Relaxed structures: HgZn3S2Te2

Biaxial strain was applied to HgZn3S2Te2 in the (0001) plane. Positive strain is tensile. Indices refer to the conventional cell of the ordered crystal (P3m1). The atoms and the rest of the lattice relaxed, so that the only stress is the imposed one.

HgZn3S2Te2 (P3m1), relaxed in PBEsol (VASP):
{"group": "P3m1", "cell": {"a": 4.094, "c": 13.736}, "sites": [["Hg", "1b", "1/3", "2/3", 0.0204], ["S", "1b", "1/3", "2/3", 0.2023], ["S", "1b", "1/3", "2/3", 0.6822], ["Te", "1c", "2/3", "1/3", 0.4389], ["Te", "1c", "2/3", "1/3", 0.9185], ["Zn", "1b", "1/3", "2/3", 0.5135], ["Zn", "1c", "2/3", "1/3", 0.2473], ["Zn", "1c", "2/3", "1/3", 0.7269]]}

HgZn3S2Te2 (P3m1), -0.5% biaxial strain in the (0001) plane, relaxed in PBEsol (VASP):
{"group": "P3m1", "cell": {"a": 4.073, "c": 13.78}, "sites": [["Hg", "1b", "1/3", "2/3", 0.0211], ["S", "1b", "1/3", "2/3", 0.2021], ["S", "1b", "1/3", "2/3", 0.6819], ["Te", "1c", "2/3", "1/3", 0.4385], ["Te", "1c", "2/3", "1/3", 0.918], ["Zn", "1b", "1/3", "2/3", 0.5139], ["Zn", "1c", "2/3", "1/3", 0.2476], ["Zn", "1c", "2/3", "1/3", 0.727]]}

HgZn3S2Te2 (P3m1), -1% biaxial strain in the (0001) plane, relaxed in PBEsol (VASP):
{"group": "P3m1", "cell": {"a": 4.053, "c": 13.824}, "sites": [["Hg", "1b", "1/3", "2/3", 0.0217], ["S", "1b", "1/3", "2/3", 0.2019], ["S", "1b", "1/3", "2/3", 0.6815], ["Te", "1c", "2/3", "1/3", 0.4381], ["Te", "1c", "2/3", "1/3", 0.9175], ["Zn", "1b", "1/3", "2/3", 0.5142], ["Zn", "1c", "2/3", "1/3", 0.2479], ["Zn", "1c", "2/3", "1/3", 0.7272]]}

HgZn3S2Te2 (P3m1), -1.5% biaxial strain in the (0001) plane, relaxed in PBEsol (VASP):
{"group": "P3m1", "cell": {"a": 4.032, "c": 13.869}, "sites": [["Hg", "1b", "1/3", "2/3", 0.0223], ["S", "1b", "1/3", "2/3", 0.2017], ["S", "1b", "1/3", "2/3", 0.6812], ["Te", "1c", "2/3", "1/3", 0.4377], ["Te", "1c", "2/3", "1/3", 0.9171], ["Zn", "1b", "1/3", "2/3", 0.5146], ["Zn", "1c", "2/3", "1/3", 0.2481], ["Zn", "1c", "2/3", "1/3", 0.7273]]}

HgZn3S2Te2 (P3m1), -1.5% biaxial strain in the (0001) plane, other dimensions held, relaxed in PBEsol (VASP):
{"group": "P3m1", "cell": {"a": 4.032, "c": 13.736}, "sites": [["Hg", "1b", "1/3", "2/3", 0.0221], ["S", "1b", "1/3", "2/3", 0.2024], ["S", "1b", "1/3", "2/3", 0.6818], ["Te", "1c", "2/3", "1/3", 0.4379], ["Te", "1c", "2/3", "1/3", 0.9172], ["Zn", "1b", "1/3", "2/3", 0.5143], ["Zn", "1c", "2/3", "1/3", 0.2476], ["Zn", "1c", "2/3", "1/3", 0.7267]]}
